CuPt7Ge2 (Cm)

This crystal was modelled from Pd4Ge (Cmmm) by replacing 87.5% of the Pd by Pt in an ordered pattern, then replacing Pd by Cu.

Method
Structure relaxed by r2SCAN in a DFT program. Relaxed separately: the hybrid HSE06 and PBEsol.

Computing times, on virtual CPUs of a shared AMD EPYC server
Method | k-points | One run
r2SCAN | 7×6×6 | 3.5 min on 1 CPU
PBEsol | 7×6×6 | 1.8 min on 1 CPU
r2SCAN+rVV10 | 7×6×6 | 98 s on 1 CPU
HSE06 | 7×6×6 | 1.9 min on 8 CPUs
One run is the wall time to compute the 10-atom cell from scratch, at fixed geometry with those k-points, plus any analysis of its bands, orbitals and charges, which differs between methods.

HSE06 tends to make a metal's bands too wide and its moments too large, so a GGA is often nearer to measurement. The density of states is a broadened average over interpolated bands, and can be 20% or more from the value at the Fermi level itself.

Structure
The crystal is monoclinic (Cm). Its primitive cell in extended XYZ format, in Å:
10
Lattice="1.9756 -5.147 0 3.9622 0.0042 3.8775 -3.9622 -0.0042 3.8775" pbc="T T T"
Ge 1.975 -5.141 0.036
Ge 1.975 -5.141 3.841
Pt -1.979 -1.502 3.875
Pt 1.983 -1.498 3.88
Pt -0.005 -3.588 3.893
Pt 3.958 -3.584 3.862
Pt 1.966 -3.583 1.939
Pt 1.987 -3.597 5.816
Pt 0.005 -1.512 5.816
Cu -0.011 -1.736 1.939

Properties
Method | Formation energy (eV/atom) | Volume per atom (Å³) | Bulk modulus (GPa) | Density of states at E_F (states/eV per atom)
r2SCAN | −0.237 | 15.82 | n/a | 0.48
HSE06 | −0.341 | 15.76 | n/a | 0.40
PBEsol | −0.208 | 15.58 | 212 | 0.51

It has no band gap in r2SCAN, and the states at the Fermi level are mainly Pt d. It has none in HSE06 either. With 9×9×9 k-points in place of 7×6×6, r2SCAN gives a density of states at E_F of 0.44 states/eV per atom.

Stability
At 0 K, r2SCAN finds no imaginary vibration at the zone centre, though the machine-learned potential SevenNet-0 finds it unstable, with imaginary vibration in a supercell of 80 atoms (down to 25i cm⁻¹).